Relaxed structures: Cu4InGa3O8

The amount of Pd in Cu4InGa3O8 was varied, by putting it in place of one Cu atom (site 2 of 2) in cells of 32 and 16 atoms. In each cell the atoms and the lattice relaxed.

Pd substituting for Cu (site 2 of 2) in Cu4InGa3O8 (P2/m), 12.5% Pd, spin-polarized, relaxed in r2SCAN:
32
Lattice="0 6.0783 0 -5.2947 3.0391 -0.0009 0.0023 -3.0391 11.5806" pbc="T T T"
O -3.518 6.078 0.846
O -0.867 1.524 0.993
O -3.516 3.039 0.976
O -0.867 4.555 0.993
Cu -3.603 3.039 2.835
Pd -3.628 6.078 2.841
Cu -0.798 1.541 2.862
Cu -0.798 4.537 2.862
O -0.803 1.523 4.729
O -3.662 3.039 4.691
O -0.803 4.555 4.729
O -3.684 6.078 4.836
Ga -0.014 0 5.784
In -2.657 1.528 5.827
Ga -0.017 3.039 5.831
In -2.657 4.551 5.827
O -1.636 0 6.898
O -4.535 1.543 6.87
O -1.638 3.039 6.906
O -4.535 4.535 6.87
Cu -1.65 0 8.74
Cu -4.509 1.527 8.716
Cu -1.64 3.039 8.747
Cu -4.509 4.552 8.716
O -1.749 0 10.588
O -4.415 1.5 10.562
O -1.725 3.039 10.583
O -4.415 4.578 10.562
Ga -2.632 -1.517 11.548
Ga -2.632 1.517 11.548
Ga -5.283 3.039 11.549
Ga -5.28 0 11.573

Pd substituting for Cu (site 2 of 2) in Cu4InGa3O8 (P2/m), 12.5% Pd, spin-polarized, relaxed in PBEsol:
32
Lattice="0 6.0817 0 -5.2995 3.0409 -0.0014 0.0033 -3.0409 11.5496" pbc="T T T"
O -3.524 6.082 0.856
O -0.868 1.525 0.995
O -3.52 3.041 0.976
O -0.868 4.556 0.995
Cu -3.612 3.041 2.825
Pd -3.639 6.082 2.832
Cu -0.788 1.548 2.854
Cu -0.788 4.534 2.854
O -0.801 1.525 4.712
O -3.665 3.041 4.673
O -0.801 4.556 4.712
O -3.687 6.082 4.807
Ga -0.013 0 5.767
In -2.659 1.529 5.808
Ga -0.017 3.041 5.815
In -2.659 4.553 5.808
O -1.637 0 6.884
O -4.537 1.542 6.856
O -1.641 3.041 6.896
O -4.537 4.54 6.856
Cu -1.647 0 8.716
Cu -4.516 1.527 8.693
Cu -1.639 3.041 8.726
Cu -4.516 4.555 8.693
O -4.417 1.503 10.529
O -4.417 4.579 10.529
O -1.75 0 10.552
O -1.728 3.041 10.552
Ga -2.634 -1.517 11.519
Ga -5.284 0 11.544
Ga -2.634 1.517 11.519
Ga -5.288 3.041 11.519

Pd substituting for Cu (site 2 of 2) in Cu4InGa3O8 (P2/m), 25% Pd, relaxed in r2SCAN:
16
Lattice="0 3.0253 0 5.2914 0 -0.0015 0.0031 0 -11.675" pbc="T T T"
O 1.787 0 -10.81
O 4.429 1.513 -10.68
Pd 1.701 0 -8.813
Cu 4.481 1.513 -8.791
O 4.477 1.513 -6.904
O 1.617 0 -6.819
Ga 5.269 0 -5.815
In 2.636 1.513 -5.768
O 3.662 0 -4.7
O 0.75 1.513 -4.735
Cu 3.663 0 -2.86
Cu 0.768 1.513 -2.89
O 3.564 0 -1.02
O 0.871 1.513 -1.044
Ga 2.664 1.513 -0.061
Ga 0.013 0 -0.027

Pd substituting for Cu (site 2 of 2) in Cu4InGa3O8 (P2/m), 25% Pd, relaxed in PBEsol:
16
Lattice="0 3.0258 0 5.2961 0 -0.0011 0.002 0 -11.6436" pbc="T T T"
O 1.786 0 -10.771
O 4.431 1.513 -10.645
Pd 1.695 0 -8.79
Cu 4.492 1.513 -8.767
O 4.482 1.513 -6.891
O 1.619 0 -6.812
Ga 5.273 0 -5.801
In 2.638 1.513 -5.755
O 3.665 0 -4.681
O 0.752 1.513 -4.718
Cu 3.669 0 -2.851
Cu 0.764 1.513 -2.881
O 3.566 0 -1.021
O 0.873 1.513 -1.045
Ga 2.666 1.513 -0.059
Ga 0.012 0 -0.025
